Crystal record: Sr7MnIr2O12 (R32)

The starting structure is that of Sr7CaIr2O12 (R32), with Ca replaced by Mn.

Method
VASP relaxed the atoms and the lattice in PBE+U, with PBE PAW potentials (O, Mn_pv, Sr_sv, Ir), a 520 eV cutoff, Gaussian smearing of 0.05 eV, U = 3.9 eV on Mn d and 3×3×3 k-points along the computed cell's own vectors. r2SCAN was run once at that geometry, with no U, from the same starting spins. The spins are collinear and spin–orbit coupling is left out, so no moment has an orbital part. An atom's moment is the part within a sphere round it, so the atoms' moments needn't add up to the cell's. In a test, such moments on V to Ni lay typically 0.2 to 0.4 μB from measured ordered moments.

Computing times, on virtual CPUs of a shared Intel Xeon server
Method | k-points | Work | Runs | Total CPU time
PBE+U (VASP) | 3×3×3 | 1 cell of 22 atoms, relaxed | 5 | 89 min
r2SCAN (VASP) | 3×3×3 | 1 cell of 22 atoms, fixed geometry | 1 | 21 min
A total includes any relaxation, mostly from another method's geometry, and further runs for band edges, spin states, other properties or references, whose cells and meshes can differ.

In a metal, r2SCAN tends to overstate moments. The PBE+U formation energy is against the pure elements, each relaxed by the same method but with no U on Mn. It includes the fitted corrections of Wang et al. (2021) that the Materials Project uses: −0.687 eV for each O and −1.668 eV for each Mn. In a test on known compounds, such values lay typically 0.05 eV per atom from measured enthalpies, and over 0.18 in one case of ten. It doesn't show whether the crystal is stable against other compounds.

Results
Net spin moment of the 22-atom cell: PBE+U gives 3.00 μB, r2SCAN gives 6.82 μB
Formation energy: PBE+U gives −2.555 eV/atom
Volume: PBE+U gives 14.74 Å³ per atom

In PBE+U the state given has antiparallel spins that don't cancel, and no gap or one of under 0.1 eV. Its spins started with sizes of 5 μB on Mn and 1 μB on Ir. The crystal was first relaxed from a start with parallel spins, and two other patterns of signs were then tried at that geometry. Both ended with much the same moments as the first. An order that wasn't tried may lie lower. The relaxation kept the symmetry of the atoms and their starting spins. Any distortions of under 0.02 Å were then averaged out. r2SCAN reached another spin state than PBE+U did.

Structure
The crystal is trigonal, R32 (No. 155, hexagonal axes), with a = 9.805 Å, c = 11.683 Å. These and the sites are of the conventional cell, and the computed one has 22 atoms.

Element | Site | Position | Spin moment in PBE+U (μB) | Spin moment in r2SCAN (μB)
O | 18f | 0.1748, 0.1526, 0.3632 | −0.04 | 0.08
O | 18f | 0.0246, 0.1832, 0.1518 | −0.05 | 0.06
Mn | 3b | 0, 0, 1/2 | 4.53 | 4.47
Sr | 9e | 0, 0.6396, 1/2 | 0.00 | 0.00
Sr | 9d | 0, 0.3658, 0 | 0.00 | 0.00
Sr | 3a | 0, 0, 0 | 0.00 | 0.00
Ir | 6c | 0, 0, 0.2550 | −0.55 | 0.60